Computed properties of CaMnF6 (Fm-3m)

The starting structure is a calculated one from the Alexandria database (agm003269883).

Structure relaxed by HSE06 in our DFT code. Also run on that structure: PBEsol+U+SOC (VASP; U = 4 eV on Mn d, U = 5 eV on Zn d). Relaxed separately: r2SCAN (our DFT code).

Computing times, on virtual CPUs of a shared AMD EPYC server
Method | k-points | One run
HSE06 (our DFT code) | 5×5×5 | 51 s on 4 CPUs
r2SCAN (our DFT code) | 5×5×5 | 31 s on 1 CPU
PBEsol+U+SOC (VASP) | 5×5×5 | not given
TASK (GPAW) | 5×5×5 | not given
One run is the wall time to compute the 8-atom cell from scratch, at fixed geometry with those k-points, plus any analysis of its bands, orbitals and charges, which differs between methods.

The formation energy's elemental references include antiferromagnetic fcc Mn. Bulk CaMnF6 was computed with parallel spins. At its relaxed geometry under PBEsol, the lower of two antiparallel starts ends within 15 meV per magnetic atom, so the true order is left open.

data_CaMnF6
_symmetry_space_group_name_H-M 'Fm-3m'
_symmetry_Int_Tables_number 225
_cell_length_a 8.109
_cell_length_b 8.109
_cell_length_c 8.109
_cell_angle_alpha 90
_cell_angle_beta 90
_cell_angle_gamma 90
loop_
_atom_site_label
_atom_site_fract_x
_atom_site_fract_y
_atom_site_fract_z
F1 0 0 0.2783
Ca1 0 0 0
Mn1 0 0 0.5

Property | Method and value
Band gap (eV) | HSE06 gives 5.57, r2SCAN gives 3.51, PBEsol+U+SOC gives 3.31
Formation energy (eV/atom) | HSE06 gives −3.103, r2SCAN gives −3.287
Spin moment per atom (μB) | HSE06 gives 0.38, r2SCAN gives 0.38, PBEsol+U+SOC gives 0.37
Volume per atom (Å³) | HSE06 gives 16.66, r2SCAN gives 16.56
Bulk modulus (GPa) | HSE06 gives 61, r2SCAN gives 65

The hybrid B3PW91 in the program VASP has no result, as it failed a test of convergence. PBEsol+DMFT in the program w2dynamics has no result, as its Monte Carlo chains stayed in different states.

At 0 K, PBEsol in our DFT code finds it unstable, with imaginary vibration at the zone centre (down to 33i cm⁻¹).